Relaxed structures: Ti2TaAl9

One point defect at a time was put into Ti2TaAl9: Al vacancy (site 2 of 4); Ti vacancy; H interstitial. The perfect cell has 36 atoms. Its lattice was held, and the atoms relaxed.

Ti2TaAl9 (Fmmm), relaxed in PBEsol (VASP):
{"group": "Fmmm", "cell": {"a": 5.401, "b": 8.552, "c": 16.196}, "sites": [["Al", "4b", 0, 0, 0.5], ["Al", "8f", 0.25, 0.25, 0.25], ["Al", "8i", 0, 0, 0.1681], ["Al", "16j", 0.25, 0.25, 0.0835], ["Ta", "4a", 0, 0, 0], ["Ti", "8i", 0, 0, 0.3333]]}

A neutral Al vacancy (site 2 of 4) in Ti2TaAl9 (Fmmm), 36-atom cell, relaxed in r2SCAN (VASP):
35
Lattice="0 8.5553 0 0 4.2776 -8.1088 -8.1107 4.2776 0" pbc="T T T"
Al -5.433 8.528 -8.093
Al -2.704 12.833 -8.108
Al -8.085 12.86 -8.093
Al -4.143 6.402 -6.769
Al -1.378 6.417 -6.758
Al -4.029 10.694 -6.758
Al -1.264 10.708 -6.769
Al -6.759 10.694 -6.749
Ti -2.704 4.278 -5.399
Al -8.093 8.502 -5.417
Ti -0.008 8.545 -5.391
Ti -5.399 8.566 -5.391
Al -2.704 8.555 -5.396
Al -5.425 12.887 -5.417
Al -6.759 6.416 -4.104
Al -4.07 6.426 -4.075
Al -1.357 6.403 -4.053
Al -4.051 10.707 -4.053
Al -1.337 10.685 -4.075
Al -6.759 10.694 -4.019
Al -2.704 4.278 -2.722
Ti -0.003 4.28 -2.709
Al -5.412 8.561 -2.723
Ti -2.704 8.555 -2.712
Al -8.106 12.827 -2.723
Ti -5.405 12.83 -2.709
Al -1.351 2.146 -1.355
Al -6.759 6.416 -1.369
Al -4.056 6.409 -1.355
Al -1.337 6.425 -1.342
Al -4.07 10.686 -1.342
Al -6.759 10.694 -1.213
Ta -0.024 0.036 -0.019
Ta -2.704 4.278 -0.004
Ta -5.384 8.519 -0.019

A neutral Al vacancy (site 2 of 4) in Ti2TaAl9 (Fmmm), 36-atom cell, relaxed in PBEsol (VASP):
35
Lattice="0 8.5523 0 0 4.2762 -8.0982 -8.1011 4.2762 0" pbc="T T T"
Al -5.43 8.527 -8.075
Al -2.7 12.828 -8.096
Al -8.072 12.854 -8.075
Al -4.173 6.404 -6.757
Al -1.228 10.701 -6.757
Al -1.387 6.414 -6.748
Al -6.751 10.69 -6.741
Al -4.014 10.691 -6.748
Ti -2.7 4.276 -5.393
Al -8.076 8.504 -5.413
Ti -0.016 8.529 -5.377
Ti -5.385 8.575 -5.377
Al -2.7 8.552 -5.387
Al -5.426 12.877 -5.413
Al -6.751 6.414 -4.139
Al -4.064 6.423 -4.068
Al -1.336 10.682 -4.068
Al -1.353 6.4 -4.049
Al -6.751 10.69 -4.006
Al -4.048 10.705 -4.049
Al -2.7 4.276 -2.721
Ti -0.001 4.278 -2.706
Al -5.405 8.557 -2.721
Ti -2.7 8.552 -2.709
Al -8.096 12.824 -2.721
Ti -5.4 12.827 -2.706
Al -1.35 2.148 -1.354
Al -6.751 6.414 -1.38
Al -4.051 6.405 -1.354
Al -1.336 6.422 -1.341
Al -4.064 10.682 -1.341
Al -6.751 10.69 -1.183
Ta -0.027 0.043 -0.023
Ta -2.7 4.276 -0.003
Ta -5.374 8.509 -0.023

A neutral Ti vacancy in Ti2TaAl9 (Fmmm), 36-atom cell, relaxed in r2SCAN (VASP):
{"group": "Fmm2", "cell": {"a": 8.555, "b": 16.221, "c": 16.218}, "sites": [["Al", "4a", 0, 0, 0.1762], ["Al", "4a", 0, 0, 0.4916], ["Al", "4a", 0, 0, 0.8321], ["Al", "8b", 0.25, 0.25, 0.0837], ["Al", "8b", 0.25, 0.25, 0.2505], ["Al", "8b", 0.25, 0.25, 0.4165], ["Al", "8c", 0, 0.1578, 0.3318], ["Al", "8c", 0, 0.1673, 0.6674], ["Al", "8c", 0, 0.1675, 0.0007], ["Al", "16e", 0.2472, 0.0853, 0.9179], ["Al", "16e", 0.248, 0.0848, 0.7482], ["Al", "16e", 0.2495, 0.0829, 0.5836], ["Ta", "4a", 0, 0, 0], ["Ta", "8c", 0, 0.1657, 0.4995], ["Ti", "4a", 0, 0, 0.6663], ["Ti", "8c", 0, 0.1661, 0.167], ["Ti", "8c", 0, 0.167, 0.8335]]}

A neutral Ti vacancy in Ti2TaAl9 (Fmmm), 36-atom cell, relaxed in PBEsol (VASP):
{"group": "Fmm2", "cell": {"a": 8.552, "b": 16.202, "c": 16.196}, "sites": [["Al", "4a", 0, 0, 0.1767], ["Al", "4a", 0, 0, 0.4909], ["Al", "4a", 0, 0, 0.832], ["Al", "8b", 0.25, 0.25, 0.0838], ["Al", "8b", 0.25, 0.25, 0.2506], ["Al", "8b", 0.25, 0.25, 0.4164], ["Al", "8c", 0, 0.1574, 0.3317], ["Al", "8c", 0, 0.1673, 0.6676], ["Al", "8c", 0, 0.1675, 0.0008], ["Al", "16e", 0.2469, 0.0852, 0.9178], ["Al", "16e", 0.2475, 0.0848, 0.7483], ["Al", "16e", 0.2496, 0.0828, 0.5837], ["Ta", "4a", 0, 0, 0.0002], ["Ta", "8c", 0, 0.1658, 0.4996], ["Ti", "4a", 0, 0, 0.6661], ["Ti", "8c", 0, 0.1662, 0.167], ["Ti", "8c", 0, 0.1671, 0.8336]]}

A neutral H interstitial in Ti2TaAl9 (Fmmm), 36-atom cell, relaxed in r2SCAN (VASP):
37
Lattice="0 8.5553 0 0 4.2776 -8.1088 -8.1107 4.2776 0" pbc="T T T"
Al -5.399 8.591 -8.103
Al 0 8.616 -8.101
Al -2.712 12.869 -8.103
Al -4.055 6.461 -6.757
Al -4.056 10.739 -6.757
Al -1.351 10.749 -6.768
Al -6.76 15.027 -6.768
Al -1.349 6.472 -6.743
Al -6.762 10.749 -6.743
Ti -2.698 4.326 -5.404
Al 0 4.329 -5.388
Ti -5.413 8.604 -5.404
Al -2.711 8.595 -5.393
Ti 0 8.622 -5.402
Al -5.4 12.873 -5.393
Al -6.721 6.454 -4.095
Al -4.044 6.471 -4.055
Al -1.356 6.468 -4.06
Al -6.755 10.745 -4.06
Al -4.066 10.749 -4.055
Al -1.39 10.732 -4.095
Ti -5.413 4.341 -2.703
Al -2.709 4.331 -2.729
Ti 0 4.328 -2.702
Al 0 8.547 -2.727
Al -5.401 8.609 -2.729
Ti -2.698 8.619 -2.703
H 0 2.538 -2.643
Al -4.041 6.47 -1.36
Al -1.355 6.469 -1.354
Al -6.756 10.747 -1.354
Al -4.07 10.747 -1.36
Al -1.399 2.171 -1.313
Al -6.711 6.449 -1.313
Ta 0 0.067 -0.007
Ta -2.695 4.324 -0.009
Ta -5.416 8.602 -0.009

A neutral H interstitial in Ti2TaAl9 (Fmmm), 36-atom cell, relaxed in PBEsol (VASP):
37
Lattice="0 8.5523 0 0 4.2762 -8.0982 -8.1011 4.2762 0" pbc="T T T"
Al -5.392 8.587 -8.092
Al 0 8.611 -8.091
Al -2.709 12.863 -8.092
Al -1.349 10.745 -6.759
Al -6.752 15.021 -6.759
Al -4.05 6.458 -6.747
Al -1.347 6.469 -6.732
Al -6.754 10.745 -6.732
Al -4.051 10.735 -6.747
Ti -2.694 4.324 -5.397
Al 0 4.327 -5.379
Ti -5.407 8.6 -5.397
Al -2.708 8.591 -5.384
Ti 0 8.618 -5.397
Al -5.393 12.867 -5.384
Al -6.711 6.452 -4.092
Al -1.353 6.467 -4.053
Al -6.748 10.743 -4.053
Al -1.39 10.728 -4.092
Al -4.038 6.469 -4.049
Al -4.063 10.745 -4.049
Ti -5.406 4.34 -2.699
Al -2.706 4.329 -2.728
Ti 0 4.328 -2.698
Al -5.395 8.605 -2.728
Ti -2.695 8.616 -2.699
Al 0 8.558 -2.726
H 0 2.54 -2.643
Al -4.035 6.467 -1.36
Al -1.352 6.468 -1.354
Al -6.749 10.744 -1.354
Al -4.067 10.743 -1.36
Al -1.4 2.169 -1.31
Al -6.701 6.445 -1.31
Ta 0 0.066 -0.006
Ta -2.692 4.323 -0.009
Ta -5.409 8.599 -0.009
